Computed properties of Ce2NiRh5B2 (I4/mmm)

Ce2NiRh5B2 was derived from CeRh3B (Pm-3m) by replacing 16.7% of the Rh by Pt in an ordered pattern, then replacing Pt by Ni.

How was it computed?
Structure relaxed by PBEsol in the program VASP. Also run on that structure: r2SCAN (GPAW) and optPBE-vdW (VASP). Relaxed separately: the machine-learned potential MACE-MPA-0.

Computing times, on virtual CPUs of a shared AMD EPYC server
Method | k-points | One run
PBEsol (VASP) | 7×7×7 | not given
optPBE-vdW (VASP) | 7×7×7 | not given
r2SCAN (GPAW) | 7×7×7 | 18 min on 8 CPUs
MACE-MPA-0 | n/a | under 1 s on 1 CPU
One run is the wall time to compute the 10-atom cell from scratch, at fixed geometry with those k-points, plus any analysis of its bands, orbitals and charges, which differs between methods.

optPBE-vdW is a nonlocal van der Waals functional whose exchange was fitted to molecular dimers. The density of states is a broadened average over interpolated bands, and can be 20% or more from the value at the Fermi level itself. The spins were started parallel, and another order may lie lower.

Where are the atoms?
The crystal is tetragonal, I4/mmm (No. 139), with a = 5.916 Å, c = 8.199 Å. Its sites are B 4e (0, 0, 0.258); Ni 2b (0, 0, 1/2); Rh 2a (0, 0, 0), 8f (1/4, 1/4, 1/4); Ce 4c (0, 1/2, 0).

What is known of its stability?
At 0 K, MACE-MPA-0 finds no imaginary vibration in a supercell of 80 atoms.

What does the calculation predict?
Property | Method and value
Formation energy (eV/atom) | PBEsol gives −0.660, MACE-MPA-0 gives −0.723
Spin moment per atom (μB) | PBEsol gives 0.09, r2SCAN gives 0.09, optPBE-vdW gives 0.10
Volume per atom (Å³) | PBEsol gives 14.35, MACE-MPA-0 gives 14.79
Bulk modulus (GPa) | MACE-MPA-0 gives 180
Density of states at E_F (states/eV per atom) | PBEsol gives 1.62, r2SCAN gives 1.91, optPBE-vdW gives 1.44

It has no band gap in PBEsol, and the states at the Fermi level are mainly Ce f. In GPAW, PBEsol gives a density of states at E_F of 2.22 states/eV per atom.